Relaxed structures: ZnSn3O4

In ZnSn3O4 at 1 GPa, every Zn atom was replaced by Cu or Cd. Each began in the structure of ZnSn3O4, and the atoms and the lattice relaxed at 1 GPa within its symmetry.

CuSn3O4 (P4mm), at 1 GPa, relaxed in rev-vdW-DF2 (VASP):
{"group": "P4mm", "cell": {"a": 3.835, "c": 8.823}, "sites": [["Cu", "1b", 0.5, 0.5, 0.9301], ["O", "2c", 0, 0.5, 0.5056], ["O", "2c", 0, 0.5, 0.9709], ["Sn", "1a", 0, 0, 0.1012], ["Sn", "1a", 0, 0, 0.6402], ["Sn", "1b", 0.5, 0.5, 0.3755]]}

CdSn3O4 (P4mm), at 1 GPa, relaxed in rev-vdW-DF2 (VASP):
{"group": "P4mm", "cell": {"a": 3.906, "c": 9.116}, "sites": [["Cd", "1b", 0.5, 0.5, 0.8865], ["O", "2c", 0, 0.5, 0.5053], ["O", "2c", 0, 0.5, 0.9987], ["Sn", "1a", 0, 0, 0.1113], ["Sn", "1a", 0, 0, 0.6227], ["Sn", "1b", 0.5, 0.5, 0.3715]]}
